Relaxed structures from a DFT study of Sn on Bi's site in SrBi2Ta2O9 (Cmc21)

They can include metastable forms and reference structures, such as a clean host or a free molecule. Learned potentials proposed many of the starting structures, and made any amorphous part.

A periodic cell (Bi35O162SnSr18Ta36, atomic moments summing to 0.8 μB), relaxed in r2SCAN:
252
Lattice="12.5713 8.3291 0 12.5713 -8.3291 0 0 0 -16.6749" pbc="T T T"
Bi 7.509 -1.178 -16.311
Bi 17.595 -1.197 -16.296
Bi 20.107 1.576 -16.301
Bi 7.57 4.375 -16.28
Bi 17.592 4.351 -16.303
Sn 5.106 1.7 -16.188
O 10.453 -2.699 -15.516
O 14.694 -2.71 -15.515
O 2.053 0.048 -15.512
O 23.031 0.079 -15.516
O 14.686 2.85 -15.515
O 10.449 2.855 -15.516
O 10.876 -5.501 -15.4
O 14.215 -5.507 -15.401
O 14.266 0.049 -15.399
O 10.872 0.053 -15.397
O 10.875 5.605 -15.4
O 14.255 5.594 -15.406
O 6.275 -2.652 -15.107
O 18.85 -2.656 -15.093
O 18.863 0.11 -15.102
O 6.248 0.175 -15.146
O 6.329 2.932 -15.058
O 18.844 2.886 -15.102
O 3.95 1.769 -14.264
O 12.573 -7.185 -14.063
O 12.57 -1.634 -14.081
O 8.614 -0.985 -14.103
O 16.516 -1 -14.103
O 21.192 1.781 -14.107
O 12.567 3.917 -14.079
O 8.631 4.577 -14.102
O 16.512 4.562 -14.103
Ta 10.467 -6.924 -14.01
Ta 14.668 -6.929 -14.034
Sr 12.568 -4.151 -13.981
Ta 10.457 -1.369 -14.01
Ta 14.667 -1.375 -14.009
Sr 12.57 1.396 -13.987
Ta 10.475 4.182 -14.007
Ta 14.666 4.181 -14.011
Sr 12.571 6.954 -13.993
Bi 7.531 -4.323 -13.524
Bi 17.619 -4.283 -13.51
Bi 5.007 -1.551 -13.523
Bi 20.124 -1.532 -13.519
Bi 7.534 1.236 -13.515
Bi 17.598 1.224 -13.52
O 10.449 -2.853 -12.74
O 14.688 -2.854 -12.736
O 2.142 -0.07 -12.744
O 23.02 -0.078 -12.742
O 10.449 2.698 -12.74
O 14.684 2.698 -12.739
O 10.871 -5.606 -12.619
O 14.311 -5.611 -12.629
O 10.874 -0.054 -12.618
O 14.266 -0.055 -12.618
O 10.881 5.5 -12.616
O 14.262 5.504 -12.623
O 6.287 -2.857 -12.331
O 18.855 -2.85 -12.324
O 6.261 -0.081 -12.339
O 18.868 -0.08 -12.322
O 6.286 2.696 -12.316
O 18.839 2.695 -12.326
O 8.619 -4.546 -11.331
O 16.531 -4.529 -11.304
O 12.574 -3.93 -11.311
O 3.945 -1.774 -11.333
O 21.196 -1.77 -11.329
O 8.619 1.008 -11.329
O 16.517 1.005 -11.328
O 12.569 1.634 -11.304
O 12.574 7.196 -11.31
Sr 12.578 -6.941 -11.213
Ta 10.468 -4.175 -11.232
Ta 14.679 -4.175 -11.23
Sr 12.569 -1.4 -11.21
Ta 10.468 1.377 -11.232
Ta 14.667 1.377 -11.23
Sr 12.573 4.155 -11.208
Ta 10.474 6.933 -11.232
Ta 14.669 6.935 -11.233
Bi 7.533 -1.204 -10.753
Bi 17.596 -1.201 -10.735
Bi 5.024 1.579 -10.733
Bi 20.11 1.574 -10.741
Bi 7.545 4.346 -10.728
Bi 17.598 4.346 -10.746
O 10.46 -2.699 -9.962
O 14.681 -2.697 -9.96
O 2.116 0.08 -9.96
O 23.029 0.079 -9.961
O 10.454 2.856 -9.962
O 14.683 2.856 -9.961
O 10.872 -5.499 -9.843
O 14.269 -5.501 -9.843
O 10.874 0.054 -9.842
O 14.264 0.054 -9.84
O 10.877 5.607 -9.843
O 14.268 5.608 -9.844
O 6.297 -2.678 -9.55
O 6.266 0.098 -9.553
O 18.841 -2.678 -9.544
O 18.869 0.099 -9.544
O 6.302 2.872 -9.536
O 18.838 2.875 -9.547
O 8.621 -1.001 -8.56
O 16.516 -1.002 -8.553
O 21.193 1.776 -8.554
O 8.623 4.554 -8.555
O 16.517 4.551 -8.551
O 12.57 -7.184 -8.525
Ta 10.469 -6.925 -8.452
O 12.569 -1.633 -8.525
Ta 10.468 -1.374 -8.453
Ta 14.667 -1.375 -8.45
O 3.947 1.775 -8.542
O 12.569 3.92 -8.527
Ta 10.472 4.179 -8.452
Ta 14.669 4.179 -8.451
Ta 14.669 -6.926 -8.449
Sr 12.569 -4.154 -8.431
Sr 12.57 1.398 -8.43
Sr 12.569 6.954 -8.43
Bi 7.537 -4.336 -7.962
Bi 17.597 -4.338 -7.956
Bi 5.026 -1.562 -7.965
Bi 20.107 -1.559 -7.955
Bi 7.537 1.215 -7.963
Bi 17.597 1.217 -7.959
O 10.449 -2.856 -7.185
O 14.684 -2.857 -7.181
O 2.11 -0.083 -7.185
O 23.021 -0.08 -7.184
O 10.456 2.696 -7.184
O 14.685 2.695 -7.184
O 10.872 -5.606 -7.063
O 14.263 -5.607 -7.062
O 10.873 -0.056 -7.062
O 14.264 -0.056 -7.061
O 10.871 5.499 -7.064
O 14.262 5.497 -7.063
O 6.295 -2.867 -6.77
O 18.836 -2.865 -6.763
O 6.269 -0.094 -6.775
O 18.866 -0.09 -6.766
O 6.301 2.688 -6.758
O 18.839 2.686 -6.769
O 16.514 -4.553 -5.771
O 8.62 -4.549 -5.773
O 3.943 -1.774 -5.775
O 21.188 -1.779 -5.771
O 8.622 0.998 -5.776
O 16.517 1.004 -5.773
Sr 12.565 -6.952 -5.652
Ta 10.468 -4.175 -5.673
Ta 14.666 -4.179 -5.67
O 12.567 -3.919 -5.748
Ta 10.47 1.374 -5.673
Ta 14.667 1.373 -5.67
O 12.569 1.63 -5.746
Sr 12.566 4.153 -5.65
Ta 10.465 6.928 -5.673
Ta 14.666 6.927 -5.673
O 12.565 7.182 -5.746
Sr 12.572 -1.399 -5.648
Bi 7.534 -1.213 -5.185
Bi 17.595 -1.213 -5.18
Bi 5.02 1.565 -5.183
Bi 20.109 1.566 -5.182
Bi 7.525 4.339 -5.169
Bi 17.595 4.344 -5.181
O 10.456 -2.698 -4.402
O 14.684 -2.703 -4.398
O 2.107 0.075 -4.405
O 23.021 0.076 -4.402
O 10.447 2.851 -4.404
O 14.677 2.851 -4.404
O 10.87 -5.501 -4.285
O 14.255 -5.504 -4.286
O 14.27 0.047 -4.28
O 10.881 0.05 -4.283
O 10.866 5.601 -4.285
O 14.264 5.602 -4.285
O 6.294 -2.681 -3.987
O 18.823 -2.688 -3.98
O 6.266 0.096 -3.999
O 18.869 0.092 -3.987
O 6.281 2.87 -3.964
O 18.836 2.87 -3.989
O 12.564 -7.19 -2.966
O 12.575 -1.641 -2.955
O 8.625 -0.995 -2.999
O 16.517 -0.999 -2.993
O 3.934 1.774 -3.022
O 21.188 1.777 -2.996
O 12.562 3.915 -2.97
O 8.613 4.543 -2.991
O 16.512 4.538 -2.997
Ta 10.463 -6.926 -2.894
Ta 14.661 -6.933 -2.893
Sr 12.567 -4.157 -2.873
Ta 10.47 -1.373 -2.892
Ta 14.674 -1.382 -2.886
Sr 12.572 1.395 -2.87
Ta 10.463 4.175 -2.894
Ta 14.665 4.175 -2.895
Sr 12.561 6.946 -2.876
Bi 17.583 -4.385 -2.367
Bi 7.529 -4.334 -2.406
Bi 5.02 -1.555 -2.402
Bi 20.094 -1.576 -2.4
Bi 7.523 1.205 -2.393
Bi 17.598 1.214 -2.406
O 10.451 -2.856 -1.623
O 14.725 -2.872 -1.615
O 2.104 -0.091 -1.629
O 23.015 -0.078 -1.623
O 10.455 2.693 -1.624
O 14.68 2.69 -1.626
O 10.87 -5.606 -1.504
O 14.26 -5.609 -1.508
O 10.875 -0.055 -1.501
O 14.266 -0.063 -1.497
O 10.858 5.495 -1.504
O 14.253 5.49 -1.508
O 6.285 -2.878 -1.21
O 18.833 -2.886 -1.195
O 6.277 -0.128 -1.239
O 18.863 -0.096 -1.209
O 6.263 2.636 -1.152
O 18.839 2.681 -1.211
O 8.621 -4.551 -0.212
O 12.575 -3.916 -0.192
O 3.932 -1.806 -0.222
O 21.188 -1.772 -0.202
O 8.623 0.998 -0.218
O 16.517 1.002 -0.21
O 12.569 1.631 -0.182
O 12.556 7.172 -0.202
Sr 12.558 -6.96 -0.1
O 16.513 -4.661 -0.135
Ta 10.468 -4.174 -0.114
Ta 14.665 -4.193 -0.106
Sr 12.568 -1.398 -0.087
Ta 10.47 1.377 -0.113
Ta 14.669 1.376 -0.113
Sr 12.562 4.153 -0.095
Ta 10.469 6.93 -0.115
Ta 14.664 6.921 -0.122

A periodic cell (Bi35O162SnSr18Ta36, charge -1), relaxed in r2SCAN:
252
Lattice="12.5713 8.3291 0 12.5713 -8.3291 0 0 0 -16.6749" pbc="T T T"
Sn 5.077 1.471 -16.372
Bi 7.578 -1.222 -16.31
Bi 17.615 -1.239 -16.318
Bi 20.127 1.556 -16.301
Bi 7.519 4.278 -16.3
Bi 17.607 4.336 -16.312
O 10.465 -2.694 -15.524
O 14.67 -2.685 -15.519
O 2.109 0.057 -15.476
O 23.036 0.08 -15.522
O 10.464 2.857 -15.521
O 14.694 2.855 -15.523
O 10.876 -5.496 -15.4
O 14.359 -5.497 -15.391
O 10.89 0.055 -15.402
O 14.272 0.058 -15.401
O 10.885 5.608 -15.4
O 14.269 5.603 -15.405
O 6.316 -2.695 -15.12
O 18.846 -2.7 -15.124
O 6.305 0.07 -15.123
O 18.88 0.079 -15.117
O 6.308 2.829 -15.098
O 18.852 2.859 -15.112
O 12.567 -7.161 -14.087
O 12.578 -1.631 -14.078
O 8.638 -1.007 -14.112
O 16.527 -1.002 -14.117
O 21.205 1.775 -14.117
O 12.579 3.918 -14.084
O 8.63 4.544 -14.102
O 16.527 4.55 -14.123
Ta 10.49 -6.925 -14.011
Sr 12.587 -4.16 -13.997
Ta 10.485 -1.373 -14.011
Ta 14.68 -1.372 -14.011
Ta 2.147 1.412 -13.993
Sr 12.579 1.403 -13.988
Ta 10.479 4.183 -14.014
Ta 14.68 4.184 -14.016
Sr 12.588 6.971 -13.992
O 3.963 1.764 -13.844
Bi 17.599 -4.404 -13.567
Bi 5.057 -1.544 -13.56
Bi 7.534 1.223 -13.582
Bi 7.55 -4.345 -13.533
Bi 20.111 -1.588 -13.538
Bi 17.611 1.203 -13.538
O 10.463 -2.855 -12.744
O 14.694 -2.854 -12.742
O 2.075 -0.08 -12.727
O 23.037 -0.078 -12.74
O 10.467 2.7 -12.742
O 14.697 2.697 -12.747
O 10.875 -5.601 -12.618
O 14.228 -5.596 -12.614
O 10.884 -0.051 -12.62
O 14.273 -0.052 -12.622
O 10.884 5.501 -12.624
O 14.275 5.497 -12.62
O 6.311 -2.858 -12.346
O 18.84 -2.878 -12.337
O 6.283 -0.082 -12.349
O 18.881 -0.096 -12.338
O 6.328 2.69 -12.324
O 18.847 2.686 -12.336
O 16.516 -4.569 -11.326
O 8.627 -4.547 -11.332
O 12.569 -3.907 -11.293
O 3.955 -1.765 -11.34
O 21.201 -1.777 -11.339
O 8.632 1 -11.316
O 16.528 1.001 -11.341
O 12.583 1.636 -11.303
O 12.571 7.177 -11.291
Sr 12.574 -6.955 -11.216
Ta 10.478 -4.172 -11.233
Ta 14.675 -4.182 -11.238
Ta 2.109 -1.397 -11.235
Sr 12.58 -1.394 -11.209
Ta 10.472 1.379 -11.235
Ta 14.681 1.381 -11.236
Sr 12.577 4.157 -11.21
Ta 10.476 6.929 -11.234
Bi 7.552 -1.194 -10.766
Bi 17.613 -1.219 -10.763
Bi 5.033 1.568 -10.782
Bi 20.116 1.57 -10.753
Bi 7.537 4.335 -10.774
Bi 17.612 4.357 -10.763
O 10.454 -2.692 -9.963
O 14.692 -2.698 -9.964
O 2.122 0.073 -9.955
O 23.027 0.078 -9.963
O 10.464 2.857 -9.962
O 14.699 2.857 -9.965
O 10.879 -5.498 -9.842
O 14.265 -5.499 -9.841
O 10.889 0.056 -9.843
O 14.278 0.056 -9.844
O 10.877 5.605 -9.842
O 14.273 5.604 -9.844
O 6.311 -2.677 -9.56
O 18.849 -2.686 -9.56
O 6.279 0.098 -9.564
O 18.878 0.091 -9.56
O 6.301 2.87 -9.565
O 18.845 2.873 -9.558
O 8.631 -0.995 -8.559
O 16.529 -1.004 -8.556
O 3.952 1.779 -8.555
O 21.2 1.777 -8.555
O 16.529 4.556 -8.561
O 12.575 -7.187 -8.527
Ta 10.478 -6.925 -8.456
Ta 14.68 -6.923 -8.457
O 12.579 -1.632 -8.527
Ta 10.478 -1.369 -8.457
Ta 14.681 -1.374 -8.458
O 12.58 3.922 -8.525
Ta 10.474 4.182 -8.456
Ta 14.681 4.184 -8.457
O 8.628 4.552 -8.546
Sr 12.578 -4.15 -8.435
Sr 12.581 1.402 -8.435
Sr 12.579 6.952 -8.435
Bi 7.544 -4.341 -7.974
Bi 17.61 -4.341 -7.984
Bi 5.044 -1.559 -7.978
Bi 20.12 -1.57 -7.977
Bi 7.546 1.219 -7.986
Bi 17.61 1.206 -7.973
O 10.463 -2.853 -7.186
O 14.695 -2.856 -7.187
O 2.122 -0.073 -7.181
O 23.034 -0.077 -7.185
O 10.463 2.699 -7.187
O 14.697 2.699 -7.188
O 10.884 -5.606 -7.064
O 14.271 -5.606 -7.062
O 10.885 -0.052 -7.064
O 14.277 -0.053 -7.066
O 10.885 5.5 -7.063
O 14.279 5.501 -7.064
O 6.307 -2.868 -6.779
O 18.849 -2.868 -6.78
O 6.285 -0.09 -6.786
O 18.881 -0.095 -6.776
O 6.312 2.692 -6.79
O 18.849 2.683 -6.776
O 8.632 -4.551 -5.779
O 16.528 -4.549 -5.783
O 12.58 -3.918 -5.751
O 3.957 -1.77 -5.778
O 21.206 -1.766 -5.782
O 8.631 1.005 -5.782
O 16.528 1.005 -5.779
O 12.58 1.638 -5.753
O 12.581 7.188 -5.753
Sr 12.583 -6.947 -5.65
Ta 10.481 -4.175 -5.677
Ta 14.681 -4.175 -5.676
Ta 2.11 -1.394 -5.675
Sr 12.58 -1.395 -5.658
Ta 10.478 1.381 -5.679
Ta 14.681 1.382 -5.678
Sr 12.582 4.159 -5.655
Ta 10.481 6.932 -5.677
Bi 7.553 -1.206 -5.195
Bi 17.617 -1.216 -5.187
Bi 5.043 1.572 -5.196
Bi 20.119 1.568 -5.192
Bi 7.551 4.339 -5.197
Bi 17.609 4.349 -5.185
O 10.465 -2.697 -4.409
O 14.696 -2.693 -4.41
O 2.118 0.077 -4.398
O 23.045 0.081 -4.405
O 10.464 2.858 -4.407
O 14.694 2.858 -4.406
O 10.887 -5.495 -4.285
O 14.277 -5.495 -4.282
O 10.881 0.06 -4.288
O 14.273 0.06 -4.288
O 10.887 5.61 -4.285
O 14.274 5.609 -4.286
O 6.31 -2.676 -3.995
O 18.865 -2.676 -4.002
O 6.285 0.099 -4.002
O 18.879 0.098 -3.996
O 6.33 2.859 -4.011
O 18.853 2.875 -3.996
O 12.587 -7.173 -2.964
O 12.573 -1.623 -2.991
O 8.637 -1.008 -3.018
O 16.526 -1.008 -2.993
O 3.963 1.769 -3.039
O 21.209 1.775 -3.001
O 12.579 3.921 -2.972
O 8.635 4.553 -3.002
O 16.528 4.55 -3.002
Ta 10.487 -6.924 -2.894
Ta 14.693 -6.922 -2.89
Sr 12.587 -4.15 -2.866
Ta 10.484 -1.373 -2.901
Ta 14.673 -1.369 -2.9
Sr 12.578 1.403 -2.877
Ta 10.483 4.183 -2.896
Ta 14.68 4.187 -2.891
Sr 12.585 6.961 -2.868
Bi 7.554 -4.346 -2.407
Bi 17.62 -4.342 -2.384
Bi 5.053 -1.553 -2.402
Bi 20.139 -1.57 -2.405
Bi 7.561 1.225 -2.427
Bi 17.611 1.205 -2.406
O 10.472 -2.854 -1.629
O 14.633 -2.837 -1.632
O 2.121 -0.076 -1.62
O 23.043 -0.078 -1.63
O 10.463 2.698 -1.628
O 14.694 2.701 -1.627
O 10.89 -5.607 -1.504
O 14.311 -5.596 -1.497
O 10.884 -0.054 -1.506
O 14.27 -0.047 -1.511
O 10.887 5.5 -1.506
O 14.273 5.503 -1.504
O 6.309 -2.882 -1.216
O 18.869 -2.869 -1.219
O 6.338 -0.123 -1.24
O 18.883 -0.101 -1.218
O 6.336 2.686 -1.221
O 18.858 2.673 -1.217
O 16.556 -4.336 -0.269
O 8.637 -4.554 -0.223
O 12.577 -3.937 -0.174
O 3.95 -1.807 -0.218
O 21.208 -1.761 -0.23
O 8.636 1.006 -0.207
O 16.525 1.003 -0.225
O 12.58 1.638 -0.193
O 12.584 7.193 -0.189
Sr 12.602 -6.937 -0.079
Ta 10.487 -4.174 -0.116
Ta 14.713 -4.161 -0.117
Ta 2.114 -1.385 -0.106
Sr 12.585 -1.406 -0.095
Ta 10.483 1.378 -0.117
Ta 14.679 1.378 -0.118
Sr 12.582 4.162 -0.093
Ta 10.479 6.932 -0.116

A periodic cell (Bi15O72SnSr8Ta16, charge +1), relaxed in HSE06:
112
Lattice="0 0 -11.1166 0 11.1055 -5.5583 12.5713 -2.7764 0" pbc="T T T"
O 10.552 8.345 -15.515
O 6.231 8.536 -15.094
O 3.906 7.345 -14.17
O 8.664 4.52 -14.142
Ta 10.5 4.161 -14.019
O 0.027 6.652 -14.033
Ta 2.073 6.914 -14.008
Sr 0.005 9.722 -14.024
Bi 4.985 3.989 -13.409
Bi 7.486 6.801 -13.439
Bi 4.98 9.58 -13.419
O 10.452 8.253 -12.758
O 10.486 2.691 -12.741
O 2.242 5.427 -12.736
O 10.881 5.497 -12.658
O 1.694 8.256 -12.657
O 6.279 5.437 -12.309
O 6.224 8.21 -12.329
O 6.217 2.663 -12.212
O 0.013 9.97 -11.363
Sr 12.542 -1.448 -11.259
O 8.647 1.015 -11.335
Ta 10.473 1.355 -11.255
O 3.899 3.386 -11.301
O 0.062 4.407 -11.339
O 8.645 6.571 -11.325
Ta 10.494 6.932 -11.256
O 3.926 9.315 -11.343
Ta 2.073 9.699 -11.258
Ta 2.062 4.089 -11.241
Sr 12.564 4.134 -11.244
Bi 7.446 -1.109 -10.66
Bi 5.004 7.179 -10.664
Sn 5.24 1.794 -10.617
Bi 7.611 4.465 -10.639
O 1.901 -0.039 -9.971
O 10.5 2.803 -9.968
O 2.204 5.541 -9.963
O 10.479 8.37 -9.961
O 10.915 0.006 -9.897
O 1.597 2.775 -9.886
O 10.909 5.575 -9.9
O 1.689 8.331 -9.905
O 6.254 0.308 -9.594
O 6.325 3.048 -9.463
O 6.314 5.747 -9.508
O 6.238 8.496 -9.541
O 3.902 1.571 -9.085
O 8.637 -1.038 -8.66
O 8.682 4.574 -8.591
O 0.024 6.649 -8.578
Ta 10.465 -1.389 -8.488
O 0.031 1.153 -8.461
Ta 2.076 1.356 -8.537
Ta 10.503 4.159 -8.477
Ta 2.078 6.92 -8.48
Sr 12.566 6.932 -8.477
O 3.914 7.372 -8.541
Sr -0.001 4.133 -8.446
Bi 5.104 4.12 -7.883
Bi 7.533 6.868 -7.886
Bi 4.918 9.545 -7.867
Bi 7.518 1.279 -7.835
O 2.194 -0.096 -7.225
O 10.478 2.7 -7.19
O 2.118 5.467 -7.185
O 10.434 8.246 -7.185
O 10.824 -0.063 -7.111
O 1.883 2.692 -7.14
O 10.893 5.474 -7.105
O 1.655 8.242 -7.117
O 6.296 -0.115 -6.78
O 6.23 2.678 -6.757
O 6.32 5.48 -6.784
O 6.259 8.292 -6.781
O 12.542 7.13 -5.853
O 8.632 1.052 -5.768
O 0.012 4.318 -5.828
O 8.648 6.527 -5.769
O 3.877 9.292 -5.792
Sr 0.004 1.39 -5.709
Ta 10.485 1.36 -5.691
O 3.967 3.828 -5.687
Ta 2.118 4.129 -5.687
Sr 0 6.867 -5.687
Ta 10.498 6.895 -5.696
Ta 2.022 9.648 -5.699
Bi 7.506 -1.172 -5.088
Bi 4.982 1.647 -5.056
Bi 7.544 4.411 -5.058
Bi 4.988 7.19 -5.081
O 2.089 0.033 -4.414
O 10.547 2.807 -4.401
O 2.056 5.569 -4.393
O 10.868 0.009 -4.329
O 1.676 2.772 -4.349
O 10.916 5.549 -4.325
O 1.647 8.302 -4.338
O 6.269 0.151 -3.956
O 6.282 5.722 -3.962
O 6.25 2.924 -3.881
O 12.558 -1.661 -2.979
O 8.625 -1.01 -2.984
O 3.892 1.793 -3.016
Ta 10.465 -1.39 -2.907
Ta 2.052 1.373 -2.905
Sr 12.564 1.366 -2.916
Bi 7.422 1.227 -2.315
O 2.11 -0.1 -1.641
O 1.641 2.708 -1.56
O 10.89 -0.056 -1.541
O 6.025 0.094 -1.084

A periodic cell (Bi15O72SnSr8Ta16, net moment 1 μB), relaxed in HSE06:
112
Lattice="0 0 -11.1166 0 11.1055 -5.5583 12.5713 -2.7764 0" pbc="T T T"
O 10.493 8.384 -15.519
O 1.67 8.347 -15.435
O 6.237 8.503 -15.117
O 8.656 4.54 -14.126
O 0.009 6.679 -14.075
O 3.912 7.338 -14.137
Ta 10.494 4.173 -14.015
Ta 2.079 6.943 -14.01
Sr 0.006 9.731 -14.011
Bi 7.515 6.751 -13.457
Bi 5.007 9.537 -13.463
Bi 5.008 3.93 -13.408
O 10.462 8.255 -12.752
O 1.676 2.725 -12.651
O 10.475 2.698 -12.749
O 2.145 5.467 -12.734
O 10.89 5.5 -12.646
O 1.683 8.277 -12.647
O 6.21 2.574 -12.267
O 6.307 5.395 -12.327
O 6.243 8.187 -12.344
O 8.658 0.996 -11.359
O 3.914 3.672 -11.28
O 0.008 4.412 -11.331
O 8.654 6.557 -11.339
O 3.919 9.323 -11.35
O 0.007 9.97 -11.34
Sr 12.562 -1.417 -11.229
Ta 10.492 1.373 -11.241
Ta 2.073 4.135 -11.229
Sr 0 6.924 -11.226
Ta 10.493 6.933 -11.244
Ta 2.08 9.707 -11.242
Bi 7.507 -1.159 -10.694
Bi 7.574 4.393 -10.654
Bi 5.026 7.149 -10.676
Sn 5.096 1.724 -10.574
O 2.03 0.024 -9.953
O 10.474 2.832 -9.967
O 2.104 5.591 -9.957
O 10.486 8.387 -9.965
O 10.899 0.034 -9.873
O 1.634 2.802 -9.873
O 10.903 5.592 -9.877
O 1.683 8.36 -9.877
O 6.28 0.225 -9.609
O 6.254 8.49 -9.561
O 6.299 2.992 -9.495
O 6.323 5.727 -9.544
O 3.922 1.754 -8.732
O 8.649 -0.99 -8.575
O 8.669 4.571 -8.578
O 0 6.68 -8.554
O 3.915 7.312 -8.571
Ta 10.477 -1.375 -8.462
O 0.007 1.143 -8.51
Ta 2.077 1.391 -8.484
Ta 10.502 4.175 -8.46
Ta 2.08 6.946 -8.461
Sr 0.001 4.165 -8.437
Sr 0.001 9.727 -8.45
Bi 7.524 1.226 -7.902
Bi 5.061 4.034 -7.892
Bi 7.55 6.785 -7.893
Bi 5.018 9.537 -7.897
O 2.138 -0.067 -7.193
O 10.475 2.704 -7.192
O 2.094 5.483 -7.18
O 10.465 8.254 -7.191
O 10.88 -0.052 -7.088
O 1.74 2.719 -7.1
O 10.895 5.495 -7.088
O 1.669 8.271 -7.095
O 6.306 -0.139 -6.803
O 6.245 2.645 -6.767
O 6.331 5.419 -6.784
O 6.247 8.183 -6.781
O 8.649 1.016 -5.794
O 3.932 3.802 -5.759
O 0.003 4.388 -5.779
O 8.657 6.544 -5.787
O 12.561 7.169 -5.782
O 3.904 9.3 -5.796
Sr 0.006 1.383 -5.678
Ta 10.489 1.374 -5.683
Ta 2.092 4.149 -5.677
Sr 0.002 6.913 -5.665
Ta 10.495 6.924 -5.681
Ta 2.072 9.692 -5.683
Bi 7.529 -1.18 -5.134
Bi 5.015 1.604 -5.107
Bi 7.536 4.368 -5.094
Bi 5.014 7.15 -5.116
O 2.092 0.051 -4.402
O 10.495 2.835 -4.406
O 2.084 5.6 -4.393
O 10.89 0.037 -4.315
O 1.679 2.804 -4.319
O 10.898 5.584 -4.309
O 6.306 0.158 -4.015
O 6.247 2.928 -3.957
O 6.306 5.712 -3.994
O 8.656 -0.998 -3.027
O 0.001 1.136 -2.983
O 3.909 1.772 -3.025
Ta 10.488 -1.378 -2.904
Ta 2.073 1.391 -2.896
Sr 0.001 4.167 -2.892
Bi 7.522 1.192 -2.335
O 2.09 -0.082 -1.63
O 10.895 -0.054 -1.531
O 6.332 -0.187 -1.262

A periodic cell (Bi15O72SnSr8Ta16, charge -1), relaxed in HSE06:
112
Lattice="0 0 -11.1166 0 11.1055 -5.5583 12.5713 -2.7764 0" pbc="T T T"
O 10.476 8.395 -15.519
O 1.668 8.368 -15.428
O 6.253 8.466 -15.131
O 12.554 3.924 -14.113
O 8.651 4.555 -14.126
O 3.908 7.315 -14.13
Ta 10.488 4.182 -14.017
Ta 2.072 6.961 -14.02
Sr 0.004 9.746 -14.001
Bi 7.549 6.739 -13.465
Bi 5.048 9.535 -13.494
Bi 5.039 3.961 -13.445
O 10.473 2.709 -12.743
O 2.034 5.503 -12.743
O 10.486 8.259 -12.742
O 1.705 2.74 -12.635
O 10.891 5.505 -12.64
O 1.673 8.286 -12.645
O 6.258 8.187 -12.356
O 6.293 2.643 -12.346
O 6.317 5.413 -12.341
O 3.933 3.962 -11.382
O 8.655 6.577 -11.359
O 3.911 9.338 -11.354
O 8.655 0.998 -11.349
O 12.557 1.623 -11.308
O 12.567 7.177 -11.308
Sr 0.015 1.388 -11.208
Ta 10.494 1.382 -11.234
Ta 2.102 4.171 -11.234
Sr 0.002 6.926 -11.218
Ta 10.487 6.928 -11.234
Ta 2.079 9.709 -11.234
Bi 7.563 -1.198 -10.685
Sn 5.036 1.515 -10.702
Bi 7.499 4.302 -10.682
Bi 5.032 7.137 -10.697
O 10.466 2.841 -9.958
O 2.055 5.62 -9.95
O 10.493 8.39 -9.959
O 2.074 0.04 -9.919
O 10.882 0.046 -9.862
O 1.734 2.818 -9.86
O 10.881 5.592 -9.862
O 1.673 8.368 -9.863
O 6.336 0.121 -9.558
O 6.298 5.686 -9.571
O 6.258 8.474 -9.565
O 6.265 2.893 -9.54
O 8.661 -1.011 -8.561
O 8.647 4.545 -8.557
O 3.909 7.316 -8.581
O 12.559 -1.616 -8.54
O 12.559 3.918 -8.53
Ta 10.484 4.178 -8.452
Ta 10.501 -1.373 -8.45
Ta 2.11 1.409 -8.441
O 3.921 1.769 -8.382
Sr 0.005 4.176 -8.443
Ta 2.076 6.96 -8.449
Sr -0.001 9.734 -8.441
Bi 7.525 1.199 -7.957
Bi 5.026 3.921 -7.949
Bi 7.531 6.725 -7.915
Bi 5.049 9.531 -7.905
O 2.057 -0.064 -7.164
O 10.468 2.705 -7.183
O 2.09 5.487 -7.179
O 10.475 8.262 -7.189
O 10.888 -0.045 -7.076
O 1.642 2.738 -7.076
O 10.887 5.507 -7.082
O 1.671 8.285 -7.082
O 6.314 -0.141 -6.8
O 6.277 2.635 -6.784
O 6.31 5.391 -6.789
O 6.246 8.158 -6.789
O 8.655 0.988 -5.771
O 12.563 1.648 -5.751
O 3.903 3.762 -5.786
O 8.655 6.565 -5.802
O 12.569 7.194 -5.764
O 3.907 9.296 -5.793
Sr 0.002 1.37 -5.663
Ta 10.483 1.379 -5.675
Ta 2.075 4.15 -5.677
Sr 12.566 4.156 -5.663
Ta 10.488 6.938 -5.679
Ta 2.087 9.719 -5.67
Bi 5.031 1.585 -5.153
Bi 7.545 -1.18 -5.137
Bi 7.531 4.345 -5.146
Bi 5.031 7.117 -5.139
O 2.088 0.055 -4.387
O 10.461 2.843 -4.4
O 2.087 5.611 -4.397
O 10.905 0.044 -4.304
O 1.669 2.816 -4.302
O 10.883 5.602 -4.307
O 6.309 0.143 -4.012
O 6.272 2.908 -4.026
O 6.321 5.694 -4.014
O 8.667 -1.009 -3.041
O 0.007 1.146 -2.967
O 3.919 1.773 -3.045
Ta 10.498 -1.372 -2.9
Ta 2.089 1.404 -2.891
Sr 0.004 4.184 -2.879
Bi 7.544 1.21 -2.356
O 2.091 -0.066 -1.617
O 10.887 -0.05 -1.523
O 6.381 -0.198 -1.265
